Relaxed structures: Sn2Si3CGe4

Biaxial strain was applied to Sn2Si3CGe4 in the (0001) plane. Positive strain is tensile. Indices refer to the conventional cell of the ordered crystal (R3m). The atoms and the rest of the lattice relaxed, so that the only stress is the imposed one.

Sn2Si3CGe4 (R3m), relaxed in PBE (Quantum ESPRESSO):
{"group": "R3m", "cell": {"a": 3.965, "c": 49.111}, "sites": [["C", "3a", 0, 0, 0.15], ["Ge", "3a", 0, 0, 0.3497], ["Ge", "3a", 0, 0, 0.552], ["Ge", "3a", 0, 0, 0.7489], ["Ge", "3a", 0, 0, 0.9506], ["Si", "3a", 0, 0, 0.3992], ["Si", "3a", 0, 0, 0.6008], ["Si", "3a", 0, 0, 0], ["Sn", "3a", 0, 0, 0.195], ["Sn", "3a", 0, 0, 0.8038]]}

Sn2Si3CGe4 (R3m), relaxed in PBEsol (VASP):
{"group": "R3m", "cell": {"a": 3.927, "c": 48.742}, "sites": [["C", "3a", 0, 0, 0.8503], ["Ge", "3a", 0, 0, 0.0494], ["Ge", "3a", 0, 0, 0.2508], ["Ge", "3a", 0, 0, 0.4481], ["Ge", "3a", 0, 0, 0.6501], ["Si", "3a", 0, 0, 0.3993], ["Si", "3a", 0, 0, 0.6006], ["Si", "3a", 0, 0, 0], ["Sn", "3a", 0, 0, 0.1962], ["Sn", "3a", 0, 0, 0.8052]]}

Sn2Si3CGe4 (R3m), relaxed in LAK (VASP):
{"group": "R3m", "cell": {"a": 3.986, "c": 49.245}, "sites": [["C", "3a", 0, 0, 0.1504], ["Ge", "3a", 0, 0, 0.3496], ["Ge", "3a", 0, 0, 0.5519], ["Ge", "3a", 0, 0, 0.7487], ["Ge", "3a", 0, 0, 0.9504], ["Si", "3a", 0, 0, 0.3991], ["Si", "3a", 0, 0, 0.6007], ["Si", "3a", 0, 0, 0.9999], ["Sn", "3a", 0, 0, 0.1957], ["Sn", "3a", 0, 0, 0.8037]]}

Sn2Si3CGe4 (R3m), -1.5% biaxial strain in the (0001) plane, relaxed in PBE (Quantum ESPRESSO):
{"group": "R3m", "cell": {"a": 3.906, "c": 49.454}, "sites": [["C", "3a", 0, 0, 0.15], ["Ge", "3a", 0, 0, 0.35], ["Ge", "3a", 0, 0, 0.5524], ["Ge", "3a", 0, 0, 0.7491], ["Ge", "3a", 0, 0, 0.9508], ["Si", "3a", 0, 0, 0.3991], ["Si", "3a", 0, 0, 0.6007], ["Si", "3a", 0, 0, 0.9999], ["Sn", "3a", 0, 0, 0.1946], ["Sn", "3a", 0, 0, 0.8035]]}

Sn2Si3CGe4 (R3m), -1.5% biaxial strain in the (0001) plane, relaxed in PBEsol (VASP):
{"group": "R3m", "cell": {"a": 3.869, "c": 49.126}, "sites": [["C", "3a", 0, 0, 0.8503], ["Ge", "3a", 0, 0, 0.0491], ["Ge", "3a", 0, 0, 0.2507], ["Ge", "3a", 0, 0, 0.4477], ["Ge", "3a", 0, 0, 0.6499], ["Si", "3a", 0, 0, 0.0001], ["Si", "3a", 0, 0, 0.3993], ["Si", "3a", 0, 0, 0.6008], ["Sn", "3a", 0, 0, 0.1966], ["Sn", "3a", 0, 0, 0.8056]]}

Sn2Si3CGe4 (R3m), +1.5% biaxial strain in the (0001) plane, relaxed in PBE (Quantum ESPRESSO):
{"group": "R3m", "cell": {"a": 4.024, "c": 48.809}, "sites": [["C", "3a", 0, 0, 0.1501], ["Ge", "3a", 0, 0, 0.3495], ["Ge", "3a", 0, 0, 0.5517], ["Ge", "3a", 0, 0, 0.7487], ["Ge", "3a", 0, 0, 0.9503], ["Si", "3a", 0, 0, 0.0001], ["Si", "3a", 0, 0, 0.3994], ["Si", "3a", 0, 0, 0.6008], ["Sn", "3a", 0, 0, 0.1954], ["Sn", "3a", 0, 0, 0.804]]}

Sn2Si3CGe4 (R3m), +1.5% biaxial strain in the (0001) plane, relaxed in PBEsol (VASP):
{"group": "R3m", "cell": {"a": 3.986, "c": 48.41}, "sites": [["C", "3a", 0, 0, 0.1498], ["Ge", "3a", 0, 0, 0.3497], ["Ge", "3a", 0, 0, 0.5516], ["Ge", "3a", 0, 0, 0.749], ["Ge", "3a", 0, 0, 0.9503], ["Si", "3a", 0, 0, 0.0002], ["Si", "3a", 0, 0, 0.3996], ["Si", "3a", 0, 0, 0.6008], ["Sn", "3a", 0, 0, 0.1951], ["Sn", "3a", 0, 0, 0.804]]}

Sn2Si3CGe4 (R3m), +3% biaxial strain in the (0001) plane, relaxed in PBE (Quantum ESPRESSO):
{"group": "R3m", "cell": {"a": 4.084, "c": 48.535}, "sites": [["C", "3a", 0, 0, 0.1501], ["Ge", "3a", 0, 0, 0.3493], ["Ge", "3a", 0, 0, 0.5515], ["Ge", "3a", 0, 0, 0.7484], ["Ge", "3a", 0, 0, 0.9502], ["Si", "3a", 0, 0, 0.0003], ["Si", "3a", 0, 0, 0.3995], ["Si", "3a", 0, 0, 0.601], ["Sn", "3a", 0, 0, 0.1957], ["Sn", "3a", 0, 0, 0.8041]]}

Sn2Si3CGe4 (R3m), +3% biaxial strain in the (0001) plane, relaxed in PBEsol (VASP):
{"group": "R3m", "cell": {"a": 4.045, "c": 48.093}, "sites": [["C", "3a", 0, 0, 0.8502], ["Ge", "3a", 0, 0, 0.0499], ["Ge", "3a", 0, 0, 0.2513], ["Ge", "3a", 0, 0, 0.4487], ["Ge", "3a", 0, 0, 0.6505], ["Si", "3a", 0, 0, 0.3991], ["Si", "3a", 0, 0, 0.6003], ["Si", "3a", 0, 0, 0.9996], ["Sn", "3a", 0, 0, 0.1958], ["Sn", "3a", 0, 0, 0.8045]]}

Sn2Si3CGe4 (R3m), +3% biaxial strain in the (0001) plane, relaxed in LAK (VASP):
{"group": "R3m", "cell": {"a": 4.106, "c": 48.775}, "sites": [["C", "3a", 0, 0, 0.1505], ["Ge", "3a", 0, 0, 0.3493], ["Ge", "3a", 0, 0, 0.5514], ["Ge", "3a", 0, 0, 0.7484], ["Ge", "3a", 0, 0, 0.95], ["Si", "3a", 0, 0, 0], ["Si", "3a", 0, 0, 0.3993], ["Si", "3a", 0, 0, 0.6008], ["Sn", "3a", 0, 0, 0.1962], ["Sn", "3a", 0, 0, 0.8041]]}

Sn2Si3CGe4 (R3m), +3% biaxial strain in the (0001) plane, other dimensions held, relaxed in PBE (Quantum ESPRESSO):
{"group": "R3m", "cell": {"a": 4.084, "c": 49.115}, "sites": [["C", "3a", 0, 0, 0.1503], ["Ge", "3a", 0, 0, 0.3495], ["Ge", "3a", 0, 0, 0.5515], ["Ge", "3a", 0, 0, 0.7486], ["Ge", "3a", 0, 0, 0.9503], ["Si", "3a", 0, 0, 0.0002], ["Si", "3a", 0, 0, 0.3994], ["Si", "3a", 0, 0, 0.6008], ["Sn", "3a", 0, 0, 0.1955], ["Sn", "3a", 0, 0, 0.8041]]}

Sn2Si3CGe4 (R3m), +3% biaxial strain in the (0001) plane, other dimensions held, relaxed in PBEsol (VASP):
{"group": "R3m", "cell": {"a": 4.045, "c": 48.746}, "sites": [["C", "3a", 0, 0, 0.85], ["Ge", "3a", 0, 0, 0.0498], ["Ge", "3a", 0, 0, 0.2511], ["Ge", "3a", 0, 0, 0.4486], ["Ge", "3a", 0, 0, 0.6504], ["Si", "3a", 0, 0, 0.3993], ["Si", "3a", 0, 0, 0.6004], ["Si", "3a", 0, 0, 0.9998], ["Sn", "3a", 0, 0, 0.1958], ["Sn", "3a", 0, 0, 0.8047]]}
